Relaxed structures from a DFT study of InGaZnO4 (R3m) with La on 25% of the Zn sites (3.1×10²¹ cm⁻³); crystal with Ga and Zn in separate layers, periodic array of neutral dopants, at the undoped r2SCAN lattice

They can include metastable forms, forms that only their symmetry keeps from distorting, and reference structures, such as a clean host or a free molecule. Many lattices were held, and may come from another functional.

A doped cell at another concentration (9 Ga, 9 In, 1 La, 36 O and 8 Zn atoms), relaxed in r2SCAN on the undoped crystal's lattice:
63
Lattice="-4.966 8.6013 0 9.932 0 0 4.966 -0.9557 -8.5883" pbc="T T T"
Zn 4.969 -0.948 -8.57
Zn 9.935 1.895 -8.556
O 8.286 0.946 -8.017
O 11.586 0.948 -8.017
O 4.97 0.987 -8.049
O 3.097 3.709 -7.962
O 6.849 3.705 -7.96
O 9.938 3.826 -8.02
O 1.67 6.668 -8.038
O 8.267 6.667 -8.037
O 4.97 6.862 -7.987
O 4.972 4.764 -6.167
Ga 4.969 0.965 -6.061
O 3.31 1.879 -6.051
O 6.63 1.877 -6.05
O 9.935 1.889 -6.121
Ga 9.936 3.801 -6.074
Ga 1.671 6.701 -6.08
Ga 8.267 6.701 -6.079
O 0.003 7.656 -6.104
O 3.32 7.651 -6.071
O 6.619 7.653 -6.071
Ga 8.286 0.946 -6.029
Ga 11.586 0.947 -6.029
Ga 3.282 3.781 -6.016
Ga 6.66 3.779 -6.015
O 1.651 4.786 -5.972
O 8.29 4.786 -5.971
Ga 4.97 6.72 -6.002
O -1.696 6.748 -4.154
O 1.701 6.747 -4.154
O 1.65 0.964 -4.076
O 4.97 1.004 -4.108
O 8.289 0.963 -4.076
O 0.005 3.727 -4.15
O 3.385 3.798 -4.106
O 6.556 3.797 -4.106
O 4.97 6.66 -4.081
In 1.688 4.764 -3.25
In 8.252 4.765 -3.249
In 0.003 7.694 -3.187
In 3.312 1.906 -2.996
In 6.627 1.906 -2.993
In 9.936 1.905 -2.987
In 4.97 4.776 -2.96
In 3.315 7.652 -3.021
In 6.623 7.653 -3.02
O 0.004 5.729 -2.328
O 3.338 -0.029 -1.975
O 6.6 -0.03 -1.975
O 1.654 2.927 -1.987
O 8.286 2.927 -1.986
O 3.258 5.724 -1.995
O 6.68 5.725 -1.996
O 9.934 -0.013 -1.943
O 4.969 2.863 -1.934
La 0.01 5.683 -0.126
Zn 3.394 5.741 -0.051
Zn 6.55 5.74 -0.052
Zn 3.284 0.051 -0.019
Zn 6.655 0.053 -0.019
Zn 1.71 2.786 -0.035
Zn 8.231 2.789 -0.034

A doped cell (Ga4In4LaZn3O16), relaxed in r2SCAN on the undoped crystal's lattice:
{"group": "R3m", "cell": {"a": 6.621, "c": 25.765}, "sites": [["Ga", "3a", 0, 0, 0.5697], ["Ga", "9b", 0.1684, 0.3368, 0.8994], ["In", "3a", 0, 0, 0.7803], ["In", "9b", 0.1698, 0.3396, 0.1235], ["La", "3a", 0, 0, 0.0045], ["O", "3a", 0, 0, 0.0898], ["O", "3a", 0, 0, 0.4944], ["O", "3a", 0, 0, 0.6457], ["O", "3a", 0, 0, 0.9068], ["O", "9b", 0.0069, 0.5034, 0.0769], ["O", "9b", 0.015, 0.5075, 0.4927], ["O", "9b", 0.168, 0.3359, 0.2323], ["O", "9b", 0.1837, 0.3673, 0.9749], ["Zn", "9b", 0.0001, 0.5001, 0.0017]]}
